TiMoNi2Si2 (Pmc21)

TiMoNi2Si2 was derived from TiMoCo2Si2 (Pmc21; itself made from VCoSi by substitution) by replacing Co by Ni.

Method
The geometry is from PBEsol (Quantum ESPRESSO, 50 Ry cutoff) under symmetry constraints. Values from the machine-learned potential SevenNet-0 follow a separate relaxation.

Computing times, on virtual CPUs of a shared server
Method | k-points | One run
PBEsol (Quantum ESPRESSO) | 9×5×5 | 3.1 min on 8 CPUs
r2SCAN (VASP) | 9×5×5 | not given
SevenNet-0 | n/a | under 1 s on 1 CPU
One run is the wall time to compute the 12-atom cell from scratch, at fixed geometry with those k-points, plus any analysis of its bands, orbitals and charges, which differs between methods.

The density of states is a broadened average over interpolated bands, and can be 20% or more from the value at the Fermi level itself. The properties listed below are for a state with no moment on Ni.

Structure
The crystal is orthorhombic (Pmc21). Its primitive cell in POSCAR format:
TiMoNi2Si2
1.0
3.587 0 0
0 6.9561 0
0 0 6.0431
Si Ti Ni Mo
4 2 4 2
Direct
0.5 0.3698 0.2273
0.5 0.6302 0.7273
0 0.121 0.7751
0 0.879 0.2751
0 0.4216 0.5237
0 0.5784 0.0237
0.5 0.6835 0.3517
0.5 0.3165 0.8517
0 0.1908 0.146
0 0.8092 0.646
0.5 0.9213 0.9761
0.5 0.0787 0.4761

Properties
Property | Method and value
Formation energy (eV/atom) | PBEsol gives −0.744, SevenNet-0 gives −0.737
Volume per atom (Å³) | PBEsol gives 12.57, SevenNet-0 gives 12.99
Bulk modulus (GPa) | SevenNet-0 gives 188
Density of states within 0.4 eV of E_F (states/eV per atom) | PBEsol gives 0.63

It has no band gap in PBEsol, and the states at the Fermi level are mainly Ni d, Ti d and Mo d.

Stability
At 0 K, SevenNet-0 finds no imaginary vibration in a supercell of 48 atoms.